Relaxed structures: SnSi5C6

One point defect at a time was put into SnSi5C6: C vacancy (site 3 of 6); C-on-Si antisite (site 3 of 5); Sn-on-Si antisite (site 4 of 5). The perfect cell has 48 atoms. Its lattice was held, and the atoms relaxed.

A neutral C vacancy (site 3 of 6) in SnSi5C6 (P3m1), 48-atom cell, spin-polarized, relaxed in PBE (GPAW):
{"group": "P3m1", "cell": {"a": 6.363, "c": 15.693}, "sites": [["C", "1a", 0, 0, 0.0449], ["C", "1b", "1/3", "2/3", 0.365], ["C", "1b", "1/3", "2/3", 0.8837], ["C", "1c", "2/3", "1/3", 0.205], ["C", "1c", "2/3", "1/3", 0.5253], ["C", "3d", 0.0004, 0.5002, 0.045], ["C", "3d", 0.0023, 0.5011, 0.7254], ["C", "3d", 0.1666, 0.3332, 0.2052], ["C", "3d", 0.1673, 0.3346, 0.5241], ["C", "3d", 0.3337, 0.1669, 0.3651], ["C", "3d", 0.3354, 0.1677, 0.8838], ["Si", "1a", 0, 0, 0.1663], ["Si", "1a", 0, 0, 0.8483], ["Si", "1b", "1/3", "2/3", 0.0054], ["Si", "1b", "1/3", "2/3", 0.4874], ["Si", "1c", "2/3", "1/3", 0.3263], ["Si", "3d", 0.0003, 0.5002, 0.1663], ["Si", "3d", 0.0008, 0.5004, 0.8442], ["Si", "3d", 0.1669, 0.3338, 0.3265], ["Si", "3d", 0.3327, 0.1663, 0.4869], ["Si", "3d", 0.3341, 0.167, 0.0059], ["Sn", "1c", "2/3", "1/3", 0.6654], ["Sn", "3d", 0.1559, 0.3117, 0.6666]]}

A neutral C-on-Si antisite (site 3 of 5) in SnSi5C6 (P3m1), 48-atom cell, relaxed in PBE (GPAW):
{"group": "P3m1", "cell": {"a": 6.363, "c": 15.693}, "sites": [["C", "1a", 0, 0, 0.059], ["C", "1a", 0, 0, 0.1629], ["C", "1a", 0, 0, 0.7259], ["C", "1b", "1/3", "2/3", 0.3589], ["C", "1b", "1/3", "2/3", 0.8845], ["C", "1c", "2/3", "1/3", 0.205], ["C", "1c", "2/3", "1/3", 0.5256], ["C", "3d", 0.152, 0.3041, 0.2009], ["C", "3d", 0.1672, 0.3344, 0.5248], ["C", "3d", 0.3302, 0.1651, 0.8858], ["C", "3d", 0.3333, 0.1667, 0.3652], ["C", "3d", 0.5002, 0.0003, 0.045], ["C", "3d", 0.5002, 0.0004, 0.7273], ["Si", "1a", 0, 0, 0.8446], ["Si", "1b", "1/3", "2/3", 0.0058], ["Si", "1b", "1/3", "2/3", 0.4842], ["Si", "1c", "2/3", "1/3", 0.326], ["Si", "3d", 0.0002, 0.5001, 0.8461], ["Si", "3d", 0.1631, 0.3262, 0.3229], ["Si", "3d", 0.3305, 0.1652, 0.0085], ["Si", "3d", 0.3333, 0.1666, 0.4868], ["Si", "3d", 0.5019, 0.0039, 0.165], ["Sn", "1c", "2/3", "1/3", 0.6671], ["Sn", "3d", 0.1672, 0.3344, 0.6667]]}

A neutral Sn-on-Si antisite (site 4 of 5) in SnSi5C6 (P3m1), 48-atom cell, relaxed in PBE (GPAW):
{"group": "P3m1", "cell": {"a": 6.363, "c": 15.693}, "sites": [["C", "1a", 0, 0, 0.3524], ["C", "1a", 0, 0, 0.8833], ["C", "1b", "1/3", "2/3", 0.2054], ["C", "1b", "1/3", "2/3", 0.5255], ["C", "1c", "2/3", "1/3", 0.0427], ["C", "1c", "2/3", "1/3", 0.73], ["C", "3d", 0.001, 0.5005, 0.8838], ["C", "3d", 0.1668, 0.3336, 0.0444], ["C", "3d", 0.1674, 0.3348, 0.7265], ["C", "3d", 0.3366, 0.1683, 0.2027], ["C", "3d", 0.3597, 0.1799, 0.5314], ["C", "3d", 0.5005, 0.001, 0.366], ["Si", "1a", 0, 0, 0.0047], ["Si", "1b", "1/3", "2/3", 0.3269], ["Si", "1c", "2/3", "1/3", 0.1627], ["Si", "1c", "2/3", "1/3", 0.8465], ["Si", "3d", 0.0007, 0.5004, 0.0046], ["Si", "3d", 0.1669, 0.3339, 0.165], ["Si", "3d", 0.167, 0.334, 0.8446], ["Si", "3d", 0.3366, 0.1683, 0.323], ["Si", "3d", 0.502, 0.004, 0.4888], ["Sn", "1a", 0, 0, 0.487], ["Sn", "1b", "1/3", "2/3", 0.6661], ["Sn", "3d", 0.3367, 0.1684, 0.6697]]}
